Relaxed structures: Cd3SSeTe

Films of Cd3SSeTe with (010) faces were cut to different thicknesses. Each has the bulk's composition, and bare surfaces. Indices refer to the conventional cell of the ordered crystal (Imm2). On the tetragonal axes of the simpler crystal in which S and Se aren't told apart, (010) is of the type {100}. The in-plane lattice was held at the bulk's, and all atoms relaxed.

The (010) surface of Cd3SSeTe (Imm2), 4.4 Å film, relaxed in PBE (GPAW):
12
Lattice="18.5917 0 0 0 4.417 0 0 0 15.2092" pbc="T T F"
Te 13.886 0 5.474
Se 2.116 0 6.328
Cd 15.236 2.209 6.467
S 7.934 0 7.293
Cd 18.325 0 7.354
Cd 2.925 2.209 7.518
Cd 12.221 0 7.691
Cd 9.029 2.209 7.855
S 17.23 2.209 7.916
Cd 5.94 0 8.742
Se 11.412 2.209 8.881
Te 4.59 2.209 9.736

The (010) surface of Cd3SSeTe (Imm2), 6.6 Å film, relaxed in PBE (GPAW):
18
Lattice="18.5917 0 0 0 4.417 0 0 0 17.4183" pbc="T T F"
Te 14 0 6.188
Se 1.365 0 6.336
S 7.926 0 6.51
Cd 2.656 2.209 6.883
Cd 9.053 2.209 6.955
Cd 15.45 2.209 6.967
Cd 0.118 0 8.709
Cd 6.603 0 8.709
Cd 12.645 0 8.709
Te 4.796 2.209 8.709
Se 11.044 2.209 8.709
S 17.277 2.209 8.709
Cd 2.656 2.209 10.536
Cd 9.053 2.209 10.463
Cd 15.45 2.209 10.451
S 7.926 0 10.909
Se 1.365 0 11.082
Te 14 0 11.23

The (010) surface of Cd3SSeTe (Imm2), 8.8 Å film, relaxed in PBE (GPAW):
24
Lattice="18.5917 0 0 0 4.417 0 0 0 19.6275" pbc="T T F"
Te 14.227 0 6.214
S 7.944 0 6.327
Se 1.18 0 6.403
Cd 9.002 2.209 6.921
Cd 2.463 2.209 6.986
Cd 15.503 2.209 7.291
Cd 6.449 0 8.365
Cd 12.528 0 8.45
Te 4.702 2.209 8.654
Se 10.977 2.209 8.663
Cd 0.034 0 8.794
S 17.246 2.209 9.087
S 7.95 0 10.541
Cd 9.33 2.209 10.834
Se 1.681 0 10.965
Te 13.997 0 10.974
Cd 3.232 2.209 11.178
Cd 15.745 2.209 11.262
Cd 6.208 0 12.336
Cd 11.759 0 12.641
Cd 18.298 0 12.707
Se 10.476 2.209 13.225
S 17.239 2.209 13.3
Te 4.931 2.209 13.413
